Relaxed structures: Al4HfZrC5

One point defect at a time was put into Al4HfZrC5: C vacancy (site 1 of 5); C vacancy (site 5 of 5). The perfect cell has 33 atoms. Its lattice was held, and the atoms relaxed.

A neutral C vacancy (site 1 of 5) in Al4HfZrC5 (R3m), 33-atom cell, relaxed in PBEsol (VASP):
32
Lattice="0 5.7519 0 4.9813 2.876 0 -1.6604 -0.9587 -13.585" pbc="T T T"
C -1.655 -0.956 -13.558
C -0.005 1.92 -13.558
C 1.66 4.787 -13.558
Hf 1.66 0.959 -12.265
Hf 0 3.835 -12.216
Hf 3.321 3.835 -12.216
C -0.001 0 -10.869
C 1.66 2.877 -10.869
C 3.322 5.751 -10.869
Al 0.005 1.915 -9.984
Al 3.316 1.915 -9.984
Al 1.66 4.799 -9.984
C 0 1.917 -8.043
C 3.32 1.917 -8.043
C 1.66 4.794 -8.043
Al -0.005 -0.003 -7.759
Al 1.665 2.874 -7.759
Al 3.321 5.757 -7.759
Al 0 1.917 -5.923
Al 3.321 1.917 -5.882
Al 1.66 4.794 -5.923
C 0.001 0.001 -5.55
C 1.659 2.877 -5.55
C 3.321 5.75 -5.55
Al 0.128 0.074 -3.648
Al 1.532 2.95 -3.648
Al 3.321 5.603 -3.648
C 0 1.917 -2.703
C 1.66 4.793 -2.703
Zr 1.588 0.917 -1.252
Zr 0.072 3.793 -1.252
Zr 3.321 3.918 -1.252

A neutral C vacancy (site 5 of 5) in Al4HfZrC5 (R3m), 33-atom cell, relaxed in PBEsol (VASP):
32
Lattice="0 5.7519 0 4.9813 2.876 0 -1.6604 -0.9587 -13.585" pbc="T T T"
C 0.001 1.917 -13.53
C 3.321 1.918 -13.53
C 1.66 4.793 -13.527
Hf 0.001 3.835 -12.252
Hf 3.319 3.836 -12.252
Hf 1.661 6.709 -12.252
C 0 0 -10.829
C 1.66 2.876 -10.829
C 3.321 5.752 -10.714
Al 0.052 1.887 -10.001
Al 3.321 1.978 -10.001
Al 1.608 4.763 -10.001
Al 3.321 5.752 -8.195
C -0.009 1.923 -8.001
C 1.67 4.799 -8.001
C 3.321 7.659 -8.001
Al 0 0 -7.726
Al 1.66 2.876 -7.726
Al -0.037 1.939 -5.908
Al 1.697 4.815 -5.908
Al 3.321 7.627 -5.908
C 0 0 -5.547
C 1.66 2.876 -5.547
Al 1.66 2.877 -3.575
Al 0 5.751 -3.575
Al 3.322 5.753 -3.521
C -0.009 1.922 -2.759
C 1.671 4.799 -2.759
C 3.321 7.658 -2.759
Zr 1.657 0.96 -1.285
Zr 0.003 3.836 -1.276
Zr 3.321 3.831 -1.285
